Relaxed structures: PtIn2

Films of PtIn2 with (111) faces were cut to different thicknesses. Each has the bulk's composition, and bare surfaces. The in-plane lattice was held at the bulk's, and all atoms relaxed.

The (111) surface of PtIn2 (Fm-3m), 3.7 Å film, relaxed in PBEsol (VASP):
3
Lattice="4.508 0 0 -2.254 3.9041 0 0 0 14.8365" pbc="T T F"
In 0 0 6.634
Pt 0 2.603 7.418
In 2.254 1.301 8.202

The (111) surface of PtIn2 (Fm-3m), 7.3 Å film, relaxed in PBEsol (VASP):
6
Lattice="4.508 0 0 -2.254 3.9041 0 0 0 18.5095" pbc="T T F"
In 0 0 6.551
Pt 0 2.603 7.43
In 2.254 1.301 8.328
In 0 2.603 10.181
Pt 2.254 1.301 11.08
In 0 0 11.959

The (111) surface of PtIn2 (Fm-3m), 11.0 Å film, relaxed in PBEsol (VASP):
9
Lattice="4.508 0 0 -2.254 3.9041 0 0 0 22.1824" pbc="T T F"
In 0 0 6.62
Pt 0 2.603 7.453
In 2.254 1.301 8.334
In 0 2.603 10.179
Pt 2.254 1.301 11.091
In 0 0 12.003
In 2.254 1.301 13.848
Pt 0 0 14.729
In 0 2.603 15.562

The (111) surface of PtIn2 (Fm-3m), 14.7 Å film, relaxed in PBEsol (VASP):
12
Lattice="4.508 0 0 -2.254 3.9041 0 0 0 25.8554" pbc="T T F"
In 0 0 6.54
Pt 0 2.603 7.431
In 2.254 1.301 8.332
In 0 2.603 10.175
Pt 2.254 1.301 11.089
In 0 0 12.004
In 2.254 1.301 13.851
Pt 0 0 14.767
In 0 2.603 15.68
In 0 0 17.524
Pt 0 2.603 18.424
In 2.254 1.301 19.315
